Relaxed structures: Ta4NbC5

The amount of B in Ta4NbC5 was varied, by putting it in place of one C atom (site 2 of 3) in cells of 30 and 10 atoms. In each cell the atoms and the lattice relaxed.

Ta4NbC5 (R-3m), relaxed in r2SCAN (VASP):
{"group": "R-3m", "cell": {"a": 3.161, "c": 38.717}, "sites": [["C", "3a", 0, 0, 0], ["C", "6c", 0, 0, 0.2006], ["C", "6c", 0, 0, 0.3999], ["Nb", "3b", 0, 0, 0.5], ["Ta", "6c", 0, 0, 0.1001], ["Ta", "6c", 0, 0, 0.3001]]}

B substituting for C (site 2 of 3) in Ta4NbC5 (R-3m), 6.67% B, relaxed in PBEsol (VASP):
30
Lattice="0 -5.4525 -0.0007 -4.7226 -2.7262 -0.0003 0 1.8159 -12.8542" pbc="T T T"
Ta -3.139 -5.459 -11.586
Ta -1.583 -2.733 -11.586
Ta 0 0.011 -11.584
C -1.575 -4.545 -10.284
C -3.148 -1.819 -10.284
B 0 -1.819 -10.284
Ta -3.139 -3.631 -8.983
Ta 0 -3.648 -8.984
Ta -1.584 -0.904 -8.982
C -3.152 -5.451 -7.717
C -1.57 -2.725 -7.717
C 0 -0.007 -7.716
Nb -1.574 -4.545 -6.421
Nb -3.149 -1.819 -6.421
Nb 0 -1.817 -6.408
C -3.147 -3.635 -5.125
C 0 -3.636 -5.124
C -1.575 -0.909 -5.124
Ta -3.146 -5.453 -3.864
Ta -1.577 -2.727 -3.863
Ta 0 0 -3.863
C -1.575 -4.544 -2.574
C -3.148 -1.818 -2.573
C 0 -1.817 -2.575
Ta -3.15 -3.635 -1.286
Ta 0 -3.636 -1.296
Ta -1.573 -0.909 -1.286
C -3.152 -5.455 -0.011
C 0 -5.448 -0.012
C -1.571 -2.728 -0.011

B substituting for C (site 2 of 3) in Ta4NbC5 (R-3m), 20% B, relaxed in r2SCAN (VASP):
10
Lattice="1.5883 2.7511 0 1.5883 -2.7511 0 -1.5883 -0.917 -12.9912" pbc="T T T"
Ta 0 0 -11.732
B 0 -1.834 -10.395
Ta 1.588 -0.917 -9.059
C 0 0 -7.779
Nb 1.588 0.917 -6.462
C 1.588 -0.917 -5.164
Ta 0 0 -3.906
C 1.588 0.917 -2.606
Ta 1.588 -0.917 -1.32
C 0 0 -0.038

B substituting for C (site 2 of 3) in Ta4NbC5 (R-3m), 20% B, relaxed in PBEsol (VASP):
10
Lattice="1.5792 2.7352 0 1.5792 -2.7352 0 -1.5792 -0.9117 -12.9159" pbc="T T T"
Ta 0 0 -11.674
B 0 -1.823 -10.333
Ta 1.579 -0.912 -8.993
C 0 0 -7.73
Nb 1.579 0.912 -6.426
C 1.579 -0.912 -5.139
Ta 0 0 -3.881
C 1.579 0.912 -2.595
Ta 1.579 -0.912 -1.316
C 0 0 -0.034
